Relaxed structures: SnGeSb4Te8

Sheets with different numbers of (100) layers were taken from layered SnGeSb4Te8, stacked as in the bulk. Indices refer to the conventional cell of the ordered crystal (C2/m). On the hexagonal axes of the simpler crystal in which Ge and Sn aren't told apart, (100) is of the type {0001}. Each sheet stands free in vacuum, and its atoms and in-plane lattice relaxed.

SnGeSb4Te8 (C2/m), relaxed in vdW-DF-cx (SIESTA):
{"group": "C2/m", "cell": {"a": 27.485, "b": 4.336, "c": 7.526, "beta": 95.41}, "sites": [["Ge", "2a", 0, 0, 0], ["Sb", "4i", 0.1373, 0, 0.714], ["Sb", "4i", 0.1392, 0.5, 0.2123], ["Sn", "2d", 0, 0.5, 0.5], ["Te", "4i", 0.0642, 0.5, 0.8649], ["Te", "4i", 0.0663, 0, 0.346], ["Te", "4i", 0.2003, 0.5, 0.5713], ["Te", "4i", 0.2011, 0, 0.0647]]}

A sheet of SnGeSb4Te8 (C2/m), 1 layer, relaxed in vdW-DF-cx (SIESTA):
14
Lattice="7.4721 0 0 0 4.302 0 0 0 23.9957" pbc="T T F"
Te 0.04 0 6.449
Te 3.717 2.151 6.487
Sb 6.246 2.151 8.145
Sb 2.49 0 8.206
Te 5.053 0 10.166
Te 1.172 2.151 10.227
Ge 0 0 11.998
Sn 3.736 2.151 11.998
Te 2.419 0 13.829
Te 6.3 2.151 13.768
Sb 4.982 0 15.79
Sb 1.226 2.151 15.85
Te 7.432 0 17.547
Te 3.755 2.151 17.509
